Relaxed structures: TiNbSi4

Films of TiNbSi4 with (010) faces were cut to different thicknesses. Each has the bulk's composition, and bare surfaces. Indices refer to the conventional cell of the ordered crystal (P21/m). The in-plane lattice was held at the bulk's, and all atoms relaxed.

The (010) surface of TiNbSi4 (P21/m), 3.6 Å film, relaxed in PBEsol (GPAW):
12
Lattice="7.0717 0 0 -1.771 6.8069 0 0 0 14.7865" pbc="T T F"
Si 0.024 6.164 6.317
Si 3.503 6.266 6.407
Si 5.415 3.39 6.477
Nb -0.011 1.331 6.694
Ti 3.551 1.338 6.657
Si 1.681 3.287 6.735
Si 3.62 3.52 8.051
Ti 1.749 5.469 8.129
Nb 5.311 5.476 8.093
Si -0.115 3.417 8.309
Si 1.797 0.541 8.379
Si 5.276 0.643 8.469

The (010) surface of TiNbSi4 (P21/m), 5.4 Å film, relaxed in PBEsol (GPAW):
18
Lattice="7.0717 0 0 -1.771 6.8069 0 0 0 16.573" pbc="T T F"
Si -0.01 6.126 6.38
Si 3.539 6.139 6.383
Si 5.295 3.34 6.521
Si 1.77 3.371 6.529
Nb 0.006 1.375 6.649
Ti 3.528 1.356 6.551
Si 1.822 0.727 8.286
Si 5.252 0.754 8.286
Si 0.004 3.425 8.286
Si 3.533 3.357 8.286
Ti 1.778 5.436 8.286
Nb 5.291 5.404 8.286
Nb 0.006 1.375 9.924
Ti 3.528 1.356 10.022
Si 1.77 3.371 10.044
Si 5.295 3.34 10.052
Si -0.01 6.126 10.193
Si 3.539 6.139 10.19

The (010) surface of TiNbSi4 (P21/m), 7.1 Å film, relaxed in PBEsol (GPAW):
24
Lattice="7.0717 0 0 -1.771 6.8069 0 0 0 18.3594" pbc="T T F"
Si -0.012 6.2 6.387
Si 3.54 6.2 6.385
Si 1.781 3.4 6.504
Si 5.291 3.381 6.514
Ti 3.534 1.391 6.593
Nb 0 1.406 6.664
Si 3.527 3.386 8.246
Si 0.014 3.455 8.237
Ti 1.773 5.437 8.235
Si 1.814 0.81 8.308
Si 5.257 0.812 8.312
Nb 5.293 5.415 8.297
Si 0.044 5.995 10.048
Nb 0.007 1.392 10.063
Ti 3.528 1.37 10.124
Si 1.774 3.421 10.114
Si 5.286 3.352 10.122
Si 3.486 5.997 10.051
Nb 5.301 5.401 11.695
Si 0.01 3.426 11.846
Ti 1.767 5.416 11.766
Si 3.519 3.407 11.856
Si 1.76 0.607 11.974
Si 5.312 0.607 11.972
